Relaxed structures: TaNi3

In TaNi3, a fraction x of the Ta atoms was replaced by V. Every composition used one cell of 8 atoms with 2 of these sites, and the atoms and the lattice relaxed.

TaNi3 (Fmmm), relaxed in SCAN+rVV10 (VASP):
{"group": "Fmmm", "cell": {"a": 5.056, "b": 5.063, "c": 7.362}, "sites": [["Ni", "4b", 0, 0, 0.5], ["Ni", "8f", 0.25, 0.25, 0.25], ["Ta", "4a", 0, 0, 0]]}

TaNi3 (Fmmm), relaxed in HISS (our DFT code):
{"group": "Fmmm", "cell": {"a": 5.041, "b": 5.055, "c": 7.397}, "sites": [["Ni", "4b", 0, 0, 0.5], ["Ni", "8f", 0.25, 0.25, 0.25], ["Ta", "4a", 0, 0, 0]]}

TaNi3 (Fmmm), relaxed in HSE06 (our DFT code):
{"group": "Fmmm", "cell": {"a": 5.064, "b": 5.077, "c": 7.433}, "sites": [["Ni", "4b", 0, 0, 0.5], ["Ni", "8f", 0.25, 0.25, 0.25], ["Ta", "4a", 0, 0, 0]]}

TaVNi6 (Cmmm), relaxed in PBEsol (our DFT code):
{"group": "Cmmm", "cell": {"a": 5.006, "b": 7.241, "c": 5.015}, "sites": [["Ni", "2b", 0, 0.5, 0], ["Ni", "2d", 0, 0, 0.5], ["Ni", "8m", 0.25, 0.25, 0.243], ["Ta", "2c", 0, 0.5, 0.5], ["V", "2a", 0, 0, 0]]}

TaVNi6 (Cmmm), relaxed in LDA (VASP):
{"group": "Cmmm", "cell": {"a": 4.959, "b": 7.182, "c": 4.971}, "sites": [["Ni", "2b", 0, 0.5, 0], ["Ni", "2d", 0, 0, 0.5], ["Ni", "8m", 0.25, 0.25, 0.2427], ["Ta", "2c", 0, 0.5, 0.5], ["V", "2a", 0, 0, 0]]}

TaVNi6 (Cmmm), relaxed in SCAN+rVV10 (VASP):
{"group": "Cmmm", "cell": {"a": 4.991, "b": 7.221, "c": 4.994}, "sites": [["Ni", "2b", 0, 0.5, 0], ["Ni", "2d", 0, 0, 0.5], ["Ni", "8m", 0.25, 0.25, 0.2429], ["Ta", "2c", 0, 0.5, 0.5], ["V", "2a", 0, 0, 0]]}

TaVNi6 (Cmmm), relaxed in HISS (our DFT code):
{"group": "Cmmm", "cell": {"a": 4.981, "b": 7.224, "c": 4.984}, "sites": [["Ni", "2b", 0, 0.5, 0], ["Ni", "2d", 0, 0, 0.5], ["Ni", "8m", 0.25, 0.25, 0.243], ["Ta", "2c", 0, 0.5, 0.5], ["V", "2a", 0, 0, 0]]}

TaVNi6 (Cmmm), relaxed in HSE06 (our DFT code):
{"group": "Cmmm", "cell": {"a": 5.004, "b": 7.269, "c": 5.006}, "sites": [["Ni", "2b", 0, 0.5, 0], ["Ni", "2d", 0, 0, 0.5], ["Ni", "8m", 0.25, 0.25, 0.2432], ["Ta", "2c", 0, 0.5, 0.5], ["V", "2a", 0, 0, 0]]}

VNi3 (Fmmm), relaxed in r2SCAN (our DFT code):
{"group": "Fmmm", "cell": {"a": 4.935, "b": 4.936, "c": 7.129}, "sites": [["Ni", "4b", 0, 0, 0.5], ["Ni", "8f", 0.25, 0.25, 0.25], ["V", "4a", 0, 0, 0]]}

VNi3 (Fmmm), relaxed in PBEsol (our DFT code):
{"group": "Fmmm", "cell": {"a": 4.921, "b": 4.923, "c": 7.108}, "sites": [["Ni", "4b", 0, 0, 0.5], ["Ni", "8f", 0.25, 0.25, 0.25], ["V", "4a", 0, 0, 0]]}

VNi3 (Fmmm), relaxed in LDA (VASP):
{"group": "Fmmm", "cell": {"a": 4.875, "b": 4.877, "c": 7.044}, "sites": [["Ni", "4b", 0, 0, 0.5], ["Ni", "8f", 0.25, 0.25, 0.25], ["V", "4a", 0, 0, 0]]}

VNi3 (Fmmm), relaxed in HISS (our DFT code):
{"group": "Fmmm", "cell": {"a": 4.888, "b": 4.894, "c": 7.075}, "sites": [["Ni", "4b", 0, 0, 0.5], ["Ni", "8f", 0.25, 0.25, 0.25], ["V", "4a", 0, 0, 0]]}

VNi3 (Fmmm), relaxed in HSE06 (our DFT code):
{"group": "Fmmm", "cell": {"a": 4.913, "b": 4.919, "c": 7.123}, "sites": [["Ni", "4b", 0, 0, 0.5], ["Ni", "8f", 0.25, 0.25, 0.25], ["V", "4a", 0, 0, 0]]}
